Relaxed structures: TiSiC2

A uniaxial stress strained TiSiC2 along [11-20]. Positive strain is tensile. Indices refer to the conventional cell of the ordered crystal (P3m1). The atoms and the rest of the lattice relaxed, so that the only stress is the imposed one.

TiSiC2 (P3m1), +0.75% uniaxial strain along [11-20], relaxed in r2SCAN (VASP):
{"group": "Cm", "cell": {"a": 5.599, "b": 3.261, "c": 5.126, "beta": 90.04}, "sites": [["C", "2a", 0.1674, 0.5, 0.6351], ["C", "2a", 0.333, 0, 0.1006], ["Si", "2a", 0.1667, 0.5, 0.001], ["Ti", "2a", 0.3329, 0, 0.5133]]}

TiSiC2 (P3m1), +0.75% uniaxial strain along [11-20], relaxed in PBEsol (Quantum ESPRESSO):
{"group": "Cm", "cell": {"a": 5.607, "b": 3.265, "c": 5.021, "beta": 90.04}, "sites": [["C", "2a", 0.1675, 0.5, 0.6298], ["C", "2a", 0.3328, 0, 0.0979], ["Si", "2a", 0.1667, 0.5, 0.004], ["Ti", "2a", 0.333, 0, 0.5183]]}

TiSiC2 (P3m1), +0.75% uniaxial strain along [11-20], relaxed in LDA (SIESTA):
{"group": "Cm", "cell": {"a": 5.588, "b": 3.254, "c": 5.001, "beta": 90.04}, "sites": [["C", "2a", 0.1674, 0.5, 0.6289], ["C", "2a", 0.3329, 0, 0.0988], ["Si", "2a", 0.1668, 0.5, 0.0043], ["Ti", "2a", 0.3329, 0, 0.518]]}

TiSiC2 (P3m1), +1.5% uniaxial strain along [11-20], relaxed in r2SCAN (VASP):
{"group": "Cm", "cell": {"a": 5.591, "b": 3.285, "c": 5.108, "beta": 90.08}, "sites": [["C", "2a", 0.1682, 0.5, 0.6342], ["C", "2a", 0.3326, 0, 0.1002], ["Si", "2a", 0.1667, 0.5, 0.0012], ["Ti", "2a", 0.3326, 0, 0.5145]]}

TiSiC2 (P3m1), +1.5% uniaxial strain along [11-20], relaxed in PBEsol (Quantum ESPRESSO):
{"group": "Cm", "cell": {"a": 5.6, "b": 3.29, "c": 4.997, "beta": 90.08}, "sites": [["C", "2a", 0.1683, 0.5, 0.6285], ["C", "2a", 0.3323, 0, 0.0971], ["Si", "2a", 0.1668, 0.5, 0.0044], ["Ti", "2a", 0.3326, 0, 0.5199]]}

TiSiC2 (P3m1), +1.5% uniaxial strain along [11-20], relaxed in LDA (SIESTA):
{"group": "Cm", "cell": {"a": 5.581, "b": 3.278, "c": 4.978, "beta": 90.08}, "sites": [["C", "2a", 0.1683, 0.5, 0.6276], ["C", "2a", 0.3323, 0, 0.0982], ["Si", "2a", 0.1668, 0.5, 0.0047], ["Ti", "2a", 0.3326, 0, 0.5195]]}

TiSiC2 (P3m1), +2.25% uniaxial strain along [11-20], relaxed in r2SCAN (VASP):
{"group": "Cm", "cell": {"a": 5.583, "b": 3.31, "c": 5.09, "beta": 90.11}, "sites": [["C", "2a", 0.169, 0.5, 0.6332], ["C", "2a", 0.3321, 0, 0.0998], ["Si", "2a", 0.1667, 0.5, 0.0013], ["Ti", "2a", 0.3322, 0, 0.5157]]}

TiSiC2 (P3m1), +2.25% uniaxial strain along [11-20], relaxed in PBEsol (Quantum ESPRESSO):
{"group": "Cm", "cell": {"a": 5.594, "b": 3.314, "c": 4.971, "beta": 90.1}, "sites": [["C", "2a", 0.1691, 0.5, 0.6271], ["C", "2a", 0.3318, 0, 0.0964], ["Si", "2a", 0.1668, 0.5, 0.0049], ["Ti", "2a", 0.3323, 0, 0.5216]]}

TiSiC2 (P3m1), +2.25% uniaxial strain along [11-20], relaxed in LDA (SIESTA):
{"group": "Cm", "cell": {"a": 5.573, "b": 3.302, "c": 4.953, "beta": 90.11}, "sites": [["C", "2a", 0.1692, 0.5, 0.6262], ["C", "2a", 0.3318, 0, 0.0975], ["Si", "2a", 0.1668, 0.5, 0.0052], ["Ti", "2a", 0.3322, 0, 0.5211]]}

TiSiC2 (P3m1), +2.25% uniaxial strain along [11-20], other dimensions held, relaxed in r2SCAN (VASP):
{"group": "Cm", "cell": {"a": 5.607, "b": 3.31, "c": 5.143, "beta": 90.0}, "sites": [["C", "2a", 0.1686, 0.5, 0.3656], ["C", "2a", 0.3323, 0, 0.8993], ["Si", "2a", 0.1666, 0.5, 0.9995], ["Ti", "2a", 0.3325, 0, 0.4857]]}

TiSiC2 (P3m1), +2.25% uniaxial strain along [11-20], other dimensions held, relaxed in PBEsol (Quantum ESPRESSO):
{"group": "Cm", "cell": {"a": 5.614, "b": 3.314, "c": 5.045, "beta": 90.0}, "sites": [["C", "2a", 0.1687, 0.5, 0.3706], ["C", "2a", 0.3321, 0, 0.9019], ["Si", "2a", 0.1668, 0.5, 0.9966], ["Ti", "2a", 0.3325, 0, 0.4809]]}

TiSiC2 (P3m1), +2.25% uniaxial strain along [11-20], other dimensions held, relaxed in LDA (SIESTA):
{"group": "Cm", "cell": {"a": 5.594, "b": 3.302, "c": 5.025, "beta": 90.0}, "sites": [["C", "2a", 0.1687, 0.5, 0.3715], ["C", "2a", 0.332, 0, 0.9008], ["Si", "2a", 0.1668, 0.5, 0.9963], ["Ti", "2a", 0.3324, 0, 0.4813]]}
